Cubic GePb7 from first principles

GePb7 was built from GeSi7 (P-43m) by replacing Si by Pb.

Method
Structure relaxed by PBE in the program Quantum ESPRESSO. Relaxed separately: the machine-learned potential PET-OMAD-S and SCAN (GPAW).

Computing times, on virtual CPUs of a shared server
Method | k-points | One run
PBE (Quantum ESPRESSO) | 5×5×5 | 2.7 min on 1 CPU
SCAN (GPAW) | 5×5×5 | not given
PET-OMAD-S | n/a | under 1 s on 1 CPU
One run is the wall time to compute the 8-atom cell from scratch, at fixed geometry with those k-points, plus any analysis of its bands, orbitals and charges, which differs between methods.

A machine-learned potential finds that this structure, once disturbed, distorts and gains at least 207 meV per atom. The density of states is a broadened average over interpolated bands, and can be 20% or more from the value at the Fermi level itself.

Structure
The crystal is cubic (P-43m). Its primitive cell in extended XYZ format, in Å:
8
Lattice="6.9083 0 0 0 6.9083 0 0 0 6.9083" pbc="T T T"
Pb 1.64 1.64 1.64
Pb 0 3.454 3.454
Pb 3.454 3.454 0
Pb 3.454 0 3.454
Pb 5.269 1.64 5.269
Pb 5.269 5.269 1.64
Pb 1.64 5.269 5.269
Ge 0 0 0

Stability
At 0 K, PBE finds a vibration that is very soft or unstable. In PBE it is unstable against its elements.

Properties
Formation energy (eV/atom): PBE gives 0.272, PET-OMAD-S gives 0.266
Volume per atom (Å³): PBE gives 41.21, PET-OMAD-S gives 38.84, SCAN gives 37.89
Density of states at E_F (states/eV per atom): PBE gives 0.30, SCAN gives 0.21
Highest phonon at Γ (cm⁻¹): PBE gives 151, PET-OMAD-S gives 158

It has no band gap in PBE, and the states at the Fermi level are mainly Pb p.